Mo2VReTe8 (Imm2)

The starting structure is that of MoTe2 (P6_3/mmc), with 1/4 of the Mo replaced by Re and 1/4 of the Mo replaced by V in one ordered arrangement.

Method
The geometry is from r2SCAN+rVV10 (VASP, 500 eV cutoff) under symmetry constraints. Single-point runs followed with G0W0@r2SCAN (VASP). Values from rev-vdW-DF2 (VASP) follow a separate relaxation.

Computing times, on virtual CPUs of a shared Intel Xeon server
Method | k-points | One run
r2SCAN+rVV10 (VASP) | 7×7×7 | not given
rev-vdW-DF2 (VASP) | 7×7×7 | not given
mBJ (VASP) | 7×7×7 | not given
MS-PBEl (VASP) | 7×7×7 | not given
HSE06 (VASP) | 4×4×4 | not given
G0W0@r2SCAN (VASP) | 3×3×3 | not given
evGW@r2SCAN (VASP) | 3×3×3 | not given
PBEsol+DMFT (w2dynamics) | 10×10×10 | 22 min on 16 CPUs
One run is the wall time to compute the 12-atom cell from scratch, at fixed geometry with those k-points, plus any analysis of its bands, orbitals and charges, which differs between methods. DMFT's k-points and times are for primitive cells, which can have fewer atoms, and one run covers its bands and all the iterations of its loop.

The G0W0@r2SCAN gap is rough, as its basis and k-mesh aren't fully converged. Spin-orbit coupling is left out of the properties listed below, though the crystal holds Re and Te.

Properties
Property | Method and value
Band gap (eV) | r2SCAN+rVV10 gives 0.53, G0W0@r2SCAN gives 0.85, rev-vdW-DF2 gives 0.49
Formation energy (eV/atom) | r2SCAN+rVV10 gives −0.256, rev-vdW-DF2 gives −0.207
Volume per atom (Å³) | r2SCAN+rVV10 gives 25.55, rev-vdW-DF2 gives 25.12
Harmonic-mean electron mass (m_e) | r2SCAN+rVV10 gives 0.999, rev-vdW-DF2 gives 0.864

In r2SCAN+rVV10 the gap is indirect; the conduction edge is mainly Re d and V d. evGW@r2SCAN tends to overestimate gaps. The self-consistent evGW@r2SCAN in the program VASP gives a band gap of 0.93 eV. Dynamical mean-field theory (PBEsol+DMFT in w2dynamics; U = 3.2 eV and J = 0.53 eV on Mo d; U = 4.9 eV and J = 0.64 eV on V d; a static U of 2 eV on Te p) describes the paramagnet at 600 K. Such results depend on U and J, and a gap is typically 0.6 eV off. The paramagnet is an insulator, whose states are 51% V and Mo d just below the gap and 51% just above. It has a gap of about 0.5 eV and no large unscreened d moment.

Structure
The crystal is orthorhombic (Imm2). Its primitive cell in POSCAR format:
Mo2VReTe8
1.0
0 -3.5338 0
-6.1359 0 0
-3.068 1.7669 -14.14
V Mo Te Re
1 2 8 1
Direct
0 0.6691 0
0.2501 0.083 0.5002
0.7499 0.5832 0.4998
0.8136 0.8523 0.6273
0.5622 0.7696 0.1244
0.4378 0.894 0.8756
0.6864 0.9803 0.3727
0.3136 0.353 0.6273
0.0612 0.2755 0.1223
0.9388 0.3978 0.8777
0.1864 0.4796 0.3727
0.5 0.1625 0